Relaxed structures: RbAuO2

In RbAuO2, a fraction x of the Rb atoms was replaced by Cs. Every composition used one cell of 8 atoms with 2 of these sites, and the atoms and the lattice relaxed.

RbAuO2 (Cmcm), relaxed in r2SCAN+D3(BJ)-ATM:
{"group": "Cmcm", "cell": {"a": 4.511, "b": 12.341, "c": 6.03}, "sites": [["Au", "4c", 0, 0.4974, 0.75], ["O", "8f", 0, 0.3927, 0.0049], ["Rb", "4c", 0, 0.2029, 0.75]]}

CsRbAu2O4 (Amm2), relaxed in r2SCAN:
{"group": "Amm2", "cell": {"a": 6.046, "b": 4.957, "c": 12.457}, "sites": [["Au", "2a", 0, 0, 0.5024], ["Au", "2b", 0.5, 0, 0.4978], ["Cs", "2b", 0.5, 0, 0.1958], ["O", "4c", 0.2445, 0, 0.394], ["O", "4c", 0.2535, 0, 0.6064], ["Rb", "2a", 0, 0, 0.8031]]}

CsRbAu2O4 (Amm2), relaxed in r2SCAN+D3(BJ)-ATM:
{"group": "Amm2", "cell": {"a": 6.041, "b": 4.797, "c": 12.533}, "sites": [["Au", "2a", 0, 0, 0.5023], ["Au", "2b", 0.5, 0, 0.4976], ["Cs", "2b", 0.5, 0, 0.199], ["O", "4c", 0.2443, 0, 0.3945], ["O", "4c", 0.2534, 0, 0.6055], ["Rb", "2a", 0, 0, 0.801]]}

CsAuO2 (Cmcm), relaxed in r2SCAN:
{"group": "Cmcm", "cell": {"a": 5.175, "b": 12.602, "c": 6.054}, "sites": [["Au", "4c", 0, 0.4978, 0.75], ["Cs", "4c", 0, 0.1932, 0.75], ["O", "8f", 0, 0.3952, 0.0044]]}

CsAuO2 (Cmcm), relaxed in r2SCAN+D3(BJ)-ATM:
{"group": "Cmcm", "cell": {"a": 5.036, "b": 12.664, "c": 6.048}, "sites": [["Au", "4c", 0, 0.4977, 0.75], ["Cs", "4c", 0, 0.1954, 0.75], ["O", "8f", 0, 0.3957, 0.0044]]}
